Relaxed structures: Mn2Fe2Co3Ni9

The amount of Pd in Mn2Fe2Co3Ni9 was varied, by putting it in place of one Ni atom (site 9 of 9) in cells of 32 and 16 atoms. In each cell the atoms and the lattice relaxed.

Mn2Fe2Co3Ni9 (Pmm2), spin-polarized, relaxed in PBEsol:
{"group": "Pmm2", "cell": {"a": 3.49, "b": 3.518, "c": 13.849}, "sites": [["Co", "1b", 0, 0.5, 0.1268], ["Co", "1c", 0.5, 0, 0.6228], ["Co", "1c", 0.5, 0, 0.8754], ["Fe", "1a", 0, 0, 0.2484], ["Fe", "1a", 0, 0, 0.5016], ["Mn", "1a", 0, 0, 0.7513], ["Mn", "1a", 0, 0, 0.9988], ["Ni", "1b", 0, 0.5, 0.3755], ["Ni", "1b", 0, 0.5, 0.6239], ["Ni", "1b", 0, 0.5, 0.8748], ["Ni", "1c", 0.5, 0, 0.1264], ["Ni", "1c", 0.5, 0, 0.3744], ["Ni", "1d", 0.5, 0.5, 0.0006], ["Ni", "1d", 0.5, 0.5, 0.2502], ["Ni", "1d", 0.5, 0.5, 0.4997], ["Ni", "1d", 0.5, 0.5, 0.7495]]}

Pd substituting for Ni (site 9 of 9) in Mn2Fe2Co3Ni9 (Pmm2), 5.56% Pd, spin-polarized, relaxed in PBEsol:
32
Lattice="-3.5076 3.5421 0 -3.5076 -3.5421 0 3.5076 0 13.8994" pbc="T T T"
Mn -3.508 -3.503 0.038
Mn -3.508 -0.039 0.038
Ni -5.242 -1.771 0.062
Ni -1.773 -1.771 0.062
Co -3.508 -1.771 1.813
Ni -5.261 0 1.794
Ni -1.754 0 1.794
Co -3.508 1.771 1.788
Ni -1.751 -1.771 3.496
Fe -3.508 0.006 3.471
Fe 0 -0.006 3.471
Ni -1.757 1.771 3.496
Ni -3.508 -1.771 5.214
Ni -5.261 0 5.205
Ni -1.754 0 5.205
Ni -3.508 1.771 5.223
Ni -1.756 -1.771 6.927
Ni -1.751 1.771 6.927
Fe -3.508 -0.006 6.954
Fe 0 0.006 6.954
Ni 0 -1.771 8.621
Co -1.754 0 8.619
Co 1.754 0 8.619
Ni 0 1.771 8.647
Ni -1.733 -1.771 10.364
Mn -3.508 0.036 10.386
Mn 0 -0.036 10.386
Ni -1.775 1.771 10.364
Ni 0 -1.771 12.157
Co -1.754 0 12.168
Co 1.754 0 12.168
Pd 0 1.771 12.16

Pd substituting for Ni (site 9 of 9) in Mn2Fe2Co3Ni9 (Pmm2), 5.56% Pd, spin-polarized, relaxed in r2SCAN:
32
Lattice="-3.5759 3.5495 0 -3.5759 -3.5495 0 3.5759 0 14.2015" pbc="T T T"
Mn -3.576 -3.513 0.115
Ni -1.8 -1.775 0.096
Mn -3.576 -0.037 0.115
Ni -1.776 1.775 0.096
Co -3.576 -1.775 1.921
Ni -5.364 0 1.891
Ni -1.788 0 1.891
Co -3.576 1.775 1.899
Ni -1.786 -1.775 3.619
Fe -3.576 0.005 3.577
Fe 0 -0.005 3.577
Ni -1.79 1.775 3.619
Ni -3.576 -1.775 5.33
Ni -5.364 0 5.321
Ni -1.788 0 5.321
Ni -3.576 1.775 5.337
Ni -1.79 -1.775 7.036
Ni -1.786 1.775 7.036
Fe -3.576 -0.005 7.075
Fe 0 0.005 7.075
Ni 0 -1.775 8.747
Co -1.788 0 8.747
Co 1.788 0 8.747
Ni 0 1.775 8.768
Mn -3.576 0.037 10.532
Mn 0 -0.037 10.532
Ni -1.777 -1.775 10.557
Ni -1.799 1.775 10.557
Ni 0 -1.775 12.415
Co -1.788 0 12.428
Co 1.788 0 12.428
Pd 0 1.775 12.42

Pd substituting for Ni (site 9 of 9) in Mn2Fe2Co3Ni9 (Pmm2), 11.1% Pd, spin-polarized, relaxed in PBEsol:
16
Lattice="3.5224 0 0 0 3.5614 0 0 0 13.9874" pbc="T T T"
Mn 0 0 0.104
Ni 1.761 1.781 0.118
Ni 1.761 0 1.849
Co 0 1.781 1.855
Fe 0 0 3.513
Ni 1.761 1.781 3.539
Ni 1.761 0 5.238
Ni 0 1.781 5.252
Fe 0 0 6.978
Ni 1.761 1.781 6.951
Co 1.761 0 8.631
Ni 0 1.781 8.645
Mn 0 0 10.387
Ni 1.761 1.781 10.374
Co 1.761 0 12.244
Pd 0 1.781 12.236

Pd substituting for Ni (site 9 of 9) in Mn2Fe2Co3Ni9 (Pmm2), 11.1% Pd, spin-polarized, relaxed in r2SCAN:
16
Lattice="3.5863 0 0 0 3.5767 0 0 0 14.2351" pbc="T T T"
Ni 1.793 1.788 0.145
Mn 0 0 0.169
Ni 1.793 0 1.929
Co 0 1.788 1.948
Fe 0 0 3.601
Ni 1.793 1.788 3.641
Ni 1.793 0 5.333
Ni 0 1.788 5.345
Ni 1.793 1.788 7.037
Fe 0 0 7.076
Co 1.793 0 8.732
Ni 0 1.788 8.746
Mn 0 0 10.503
Ni 1.793 1.788 10.533
Pd 0 1.788 12.447
Co 1.793 0 12.462
